Relaxed structures: HfWAg

In HfWAg, a fraction x of the Hf atoms was replaced by Zr. Every composition used one cell of 12 atoms with 4 of these sites, and the atoms and the lattice relaxed.

Hf3ZrW4Ag4 (I4mm), relaxed in PBEsol:
{"group": "I4mm", "cell": {"a": 4.649, "c": 19.496}, "sites": [["Ag", "2a", 0, 0, 0.2104], ["Ag", "2a", 0, 0, 0.7099], ["Ag", "4b", 0, 0.5, 0.2889], ["Hf", "2a", 0, 0, 0.3761], ["Hf", "4b", 0, 0.5, 0.1243], ["W", "2a", 0, 0, 0.0383], ["W", "2a", 0, 0, 0.5383], ["W", "4b", 0, 0.5, 0.4626], ["Zr", "2a", 0, 0, 0.8754]]}

HfZrW2Ag2 (Imma), relaxed in PBEsol:
{"group": "Imma", "cell": {"a": 4.648, "b": 4.648, "c": 19.587}, "sites": [["Ag", "4e", 0, 0.25, 0.4606], ["Ag", "4e", 0, 0.25, 0.9611], ["Hf", "4e", 0, 0.25, 0.1261], ["W", "4e", 0, 0.25, 0.2876], ["W", "4e", 0, 0.25, 0.7876], ["Zr", "4e", 0, 0.25, 0.6255]]}

HfZr3W4Ag4 (I4mm), relaxed in PBEsol:
{"group": "I4mm", "cell": {"a": 4.644, "c": 19.714}, "sites": [["Ag", "2a", 0, 0, 0.2118], ["Ag", "2a", 0, 0, 0.7114], ["Ag", "4b", 0, 0.5, 0.2895], ["Hf", "2a", 0, 0, 0.3762], ["W", "2a", 0, 0, 0.0368], ["W", "2a", 0, 0, 0.5367], ["W", "4b", 0, 0.5, 0.4623], ["Zr", "2a", 0, 0, 0.8756], ["Zr", "4b", 0, 0.5, 0.124]]}

ZrWAg (P4/nmm), relaxed in r2SCAN:
{"group": "P4/nmm", "origin": 2, "cell": {"a": 3.166, "c": 11.208}, "sites": [["Ag", "2c", 0.25, 0.25, 0.921], ["W", "2c", 0.25, 0.25, 0.5656], ["Zr", "2c", 0.25, 0.25, 0.2664]]}

ZrWAg (P4/nmm), relaxed in PBEsol (doubtful: the cell's symmetry or starting geometry may have kept it from a lower structure):
{"group": "P4/nmm", "origin": 2, "cell": {"a": 3.149, "c": 10.99}, "sites": [["Ag", "2c", 0.25, 0.25, 0.0787], ["W", "2c", 0.25, 0.25, 0.4334], ["Zr", "2c", 0.25, 0.25, 0.7361]]}
